Relaxed structures: Ca3Ag2Ga

In Ca3Ag2Ga, every Ag atom was replaced by Cu or Hg. Each began in the structure of Ca3Ag2Ga, and the atoms and the lattice relaxed within its symmetry.

Ca3Ag2Ga (P4/mmm), relaxed in PBEsol (our DFT code):
{"group": "P4/mmm", "cell": {"a": 3.578, "c": 11.214}, "sites": [["Ag", "2h", 0.5, 0.5, 0.168], ["Ca", "1a", 0, 0, 0], ["Ca", "2g", 0, 0, 0.3339], ["Ga", "1d", 0.5, 0.5, 0.5]]}

Ca3Ag2Ga (P4/mmm), relaxed in optB86b-vdW (VASP):
{"group": "P4/mmm", "cell": {"a": 3.596, "c": 11.286}, "sites": [["Ag", "2h", 0.5, 0.5, 0.1674], ["Ca", "1a", 0, 0, 0], ["Ca", "2g", 0, 0, 0.334], ["Ga", "1d", 0.5, 0.5, 0.5]]}

Ca3Ag2Ga (P4/mmm), relaxed in LDA (CP2K):
{"group": "P4/mmm", "cell": {"a": 3.52, "c": 11.076}, "sites": [["Ag", "2h", 0.5, 0.5, 0.1675], ["Ca", "1a", 0, 0, 0], ["Ca", "2g", 0, 0, 0.3334], ["Ga", "1d", 0.5, 0.5, 0.5]]}

Ca3Cu2Ga (P4/mmm), relaxed in r2SCAN (our DFT code):
{"group": "P4/mmm", "cell": {"a": 3.523, "c": 11.007}, "sites": [["Ca", "1a", 0, 0, 0], ["Ca", "2g", 0, 0, 0.3256], ["Cu", "2h", 0.5, 0.5, 0.1635], ["Ga", "1d", 0.5, 0.5, 0.5]]}

Ca3Cu2Ga (P4/mmm), relaxed in HSE06 (our DFT code):
{"group": "P4/mmm", "cell": {"a": 3.6, "c": 11.158}, "sites": [["Ca", "1a", 0, 0, 0], ["Ca", "2g", 0, 0, 0.3303], ["Cu", "2h", 0.5, 0.5, 0.1643], ["Ga", "1d", 0.5, 0.5, 0.5]]}

Ca3Hg2Ga (P4/mmm), relaxed in optB86b-vdW (VASP):
{"group": "P4/mmm", "cell": {"a": 3.715, "c": 11.049}, "sites": [["Ca", "1a", 0, 0, 0], ["Ca", "2g", 0, 0, 0.3386], ["Ga", "1d", 0.5, 0.5, 0.5], ["Hg", "2h", 0.5, 0.5, 0.1717]]}

Ca3Hg2Ga (P4/mmm), relaxed in r2SCAN (our DFT code):
{"group": "P4/mmm", "cell": {"a": 3.731, "c": 11.101}, "sites": [["Ca", "1a", 0, 0, 0], ["Ca", "2g", 0, 0, 0.3381], ["Ga", "1d", 0.5, 0.5, 0.5], ["Hg", "2h", 0.5, 0.5, 0.1717]]}

Ca3Hg2Ga (P4/mmm), relaxed in HSE06 (our DFT code):
{"group": "P4/mmm", "cell": {"a": 3.773, "c": 11.158}, "sites": [["Ca", "1a", 0, 0, 0], ["Ca", "2g", 0, 0, 0.3392], ["Ga", "1d", 0.5, 0.5, 0.5], ["Hg", "2h", 0.5, 0.5, 0.1741]]}

Ca3Hg2Ga (P4/mmm), relaxed in LDA (CP2K):
{"group": "P4/mmm", "cell": {"a": 3.642, "c": 10.844}, "sites": [["Ca", "1a", 0, 0, 0], ["Ca", "2g", 0, 0, 0.3382], ["Ga", "1d", 0.5, 0.5, 0.5], ["Hg", "2h", 0.5, 0.5, 0.1722]]}

Ca3Hg2Ga (P4/mmm), held on the lattice of Ca3Ag2Ga, relaxed in PBEsol (our DFT code):
{"group": "P4/mmm", "cell": {"a": 3.578, "c": 11.214}, "sites": [["Ca", "1a", 0, 0, 0], ["Ca", "2g", 0, 0, 0.3387], ["Ga", "1d", 0.5, 0.5, 0.5], ["Hg", "2h", 0.5, 0.5, 0.1712]]}

Ca3Hg2Ga (P4/mmm), held on the lattice of Ca3Ag2Ga, relaxed in r2SCAN (our DFT code):
{"group": "P4/mmm", "cell": {"a": 3.616, "c": 11.365}, "sites": [["Ca", "1a", 0, 0, 0], ["Ca", "2g", 0, 0, 0.3384], ["Ga", "1d", 0.5, 0.5, 0.5], ["Hg", "2h", 0.5, 0.5, 0.1703]]}

Ca3Hg2Ga (P4/mmm), held on the lattice of Ca3Ag2Ga, relaxed in HSE06 (our DFT code):
{"group": "P4/mmm", "cell": {"a": 3.678, "c": 11.47}, "sites": [["Ca", "1a", 0, 0, 0], ["Ca", "2g", 0, 0, 0.3406], ["Ga", "1d", 0.5, 0.5, 0.5], ["Hg", "2h", 0.5, 0.5, 0.1721]]}
